Relaxed structures: Ti3Sn

In Ti3Sn, every Sn atom was replaced by Al, In or Sb. Each began in the structure of Ti3Sn, and the atoms and the lattice relaxed within its symmetry.

Ti3Sb (P63/mmc), unstable to distortion according to a learned potential, relaxed in r2SCAN:
{"group": "P6_3/mmc", "cell": {"a": 5.846, "c": 4.755}, "sites": [["Sb", "2c", "1/3", "2/3", 0.25], ["Ti", "6h", 0.1632, 0.3263, 0.75]]}

Ti3Sb (P63/mmc), unstable to distortion according to a learned potential, relaxed in PBEsol:
{"group": "P6_3/mmc", "cell": {"a": 5.802, "c": 4.696}, "sites": [["Sb", "2c", "1/3", "2/3", 0.25], ["Ti", "6h", 0.1628, 0.3256, 0.75]]}

Ti3Al (P63/mmc), held on the lattice of Ti3Sn, relaxed in r2SCAN:
{"group": "P6_3/mmc", "cell": {"a": 5.889, "c": 4.749}, "sites": [["Al", "2c", "1/3", "2/3", 0.25], ["Ti", "6h", 0.1703, 0.3405, 0.75]]}

Ti3Al (P63/mmc), held on the lattice of Ti3Sn, relaxed in PBEsol:
{"group": "P6_3/mmc", "cell": {"a": 5.839, "c": 4.701}, "sites": [["Al", "2c", "1/3", "2/3", 0.25], ["Ti", "6h", 0.1696, 0.3391, 0.75]]}
